Relaxed structures: MgPd

In MgPd, every Pd atom was replaced by Y, Rh or Ag. Each began in the structure of MgPd, and the atoms and the lattice relaxed within its symmetry.

MgPd (Pm-3m), relaxed in rVV10 (VASP):
{"group": "Pm-3m", "cell": {"a": 3.199}, "sites": [["Mg", "1a", 0, 0, 0], ["Pd", "1b", 0.5, 0.5, 0.5]]}

MgPd (Pm-3m), relaxed in PBEsol (SIESTA):
{"group": "Pm-3m", "cell": {"a": 3.151}, "sites": [["Mg", "1a", 0, 0, 0], ["Pd", "1b", 0.5, 0.5, 0.5]]}

MgAg (Pm-3m), relaxed in rVV10 (VASP):
{"group": "Pm-3m", "cell": {"a": 3.339}, "sites": [["Ag", "1b", 0.5, 0.5, 0.5], ["Mg", "1a", 0, 0, 0]]}

MgAg (Pm-3m), relaxed in PBEsol (SIESTA):
{"group": "Pm-3m", "cell": {"a": 3.291}, "sites": [["Ag", "1b", 0.5, 0.5, 0.5], ["Mg", "1a", 0, 0, 0]]}

MgAg (Pm-3m), held on the lattice of MgPd, relaxed in PBE (Quantum ESPRESSO):
{"group": "Pm-3m", "cell": {"a": 3.189}, "sites": [["Ag", "1b", 0.5, 0.5, 0.5], ["Mg", "1a", 0, 0, 0]]}
